Monoclinic MnTa2O7 from first principles

The starting structure is that of TiNb2O7 (Cm), with Ti replaced by Mn, and Nb replaced by Ta.

Method
VASP relaxed the atoms and the lattice in PBE+U, with PBE PAW potentials (O, Mn_pv, Ta_pv), a 520 eV cutoff, Gaussian smearing of 0.05 eV, U = 3.9 eV on Mn d and 6×6×6 k-points along the computed cell's own vectors. r2SCAN was run once at that geometry, with no U, from the same starting spins. The spins are collinear and spin–orbit coupling is left out, so no moment has an orbital part. An atom's moment is the part within a sphere round it, so the atoms' moments needn't add up to the cell's. In a test, such moments on V to Ni lay typically 0.2 to 0.4 μB from measured ordered moments. In a test, a search of spin orders like the one below ended with antiparallel spins for three in four known antiferromagnets, and with parallel ones for seven in eight ferromagnets.

Computing times, on virtual CPUs of a shared Intel Xeon server
Method | k-points | Work | Runs | Total CPU time
PBE+U (VASP) | 6×6×6 | 1 cell of 30 atoms, relaxed | 9 | 35 h
r2SCAN (VASP) | 6×6×6 | 1 cell of 30 atoms, fixed geometry | 1 | 9.9 h
A total includes any relaxation, mostly from another method's geometry, and further runs for band edges, spin states, other properties or references, whose cells and meshes can differ.

In a metal, r2SCAN tends to overstate moments. The PBE+U formation energy is against the pure elements, each relaxed by the same method but with no U on Mn. It includes the fitted corrections of Wang et al. (2021) that the Materials Project uses: −0.687 eV for each O and −1.668 eV for each Mn. In a test on known compounds, such values lay typically 0.05 eV per atom from measured enthalpies, and over 0.18 in one case of ten. It doesn't show whether the crystal is stable against other compounds.

Structure
The crystal is monoclinic (Cm). Its 30-atom cell in fractional coordinates:
a, b, c = 3.871, 10.289, 11.208 Å; α, β, γ = 67°, 99.94°, 100.84°
O 0.3678 0.1655 0.57
O 0.6306 0.8336 0.4277
O 0.0483 0.8975 0.1992
O 0.9486 0.0978 0.7994
O 0.4042 0.4278 0.3806
O 0.5986 0.5718 0.6255
O 0.127 0.4314 0.8226
O 0.8761 0.5667 0.1855
O 0.1047 0.1845 0.0249
O 0.8991 0.8148 0.9833
O 0.1741 0.748 0.6001
O 0.8248 0.2512 0.3984
O 0.286 0.5773 0.9948
O 0.7091 0.4079 0.0103
O 0.2089 0.0469 0.3709
O 0.7864 0.9553 0.6174
O 0.2617 0.3294 0.1939
O 0.7462 0.6939 0.7985
O 0.0269 0.6331 0.4208
O 0.9751 0.3645 0.5856
O 0.4988 0.9993 0.9984
Mn 0.2983 0.2306 0.366
Mn 0.6975 0.771 0.624
Mn 0.1904 0.3658 0.015
Ta 0.0821 0.5166 0.6476
Ta 0.9202 0.4796 0.3608
Ta 0.1177 0.8622 0.3732
Ta 0.8801 0.1364 0.6237
Ta 0.0038 0.0077 0.9998
Ta 0.8069 0.6317 0.9822

Spin moments in μB, in the same order of atoms:
PBE+U: −0.03 0.03 0.01 0.00 −0.04 0.03 −0.03 0.00 −0.04 −0.02 0.08 −0.09 −0.04 −0.17 −0.02 0.01 −0.25 −0.01 −0.01 0.01 −0.02 3.28 −3.16 3.14 0.00 0.01 0.01 −0.01 0.02 0.00
r2SCAN: −0.02 0.01 0.01 0.00 −0.02 0.02 −0.01 0.01 0.06 −0.01 0.03 −0.04 −0.03 −0.02 0.03 −0.03 0.06 −0.07 −0.01 0.00 0.01 2.77 −2.84 2.82 0.00 0.01 0.01 −0.01 0.01 0.00

Results
Net spin moment of the 30-atom cell: PBE+U gives 2.67 μB, r2SCAN gives 2.82 μB
Formation energy: PBE+U gives −2.819 eV/atom
Volume: PBE+U gives 13.37 Å³ per atom

In PBE+U the state given has antiparallel spins that don't cancel, and no gap or one of under 0.1 eV. Its spins started with sizes of 5 μB on Mn. The crystal was first relaxed from a start with parallel spins, and two other patterns of signs were then tried at that geometry. The lower lay 2 meV per atom of Mn below the first state, so it was relaxed in its turn and is the one given. The first had parallel spins, with a net moment of 9.00 μB for this cell. So small a difference leaves the true order open. The relaxation kept the symmetry of the atoms and their starting spins. Any distortions of under 0.02 Å were then averaged out. r2SCAN reached another spin state than PBE+U did.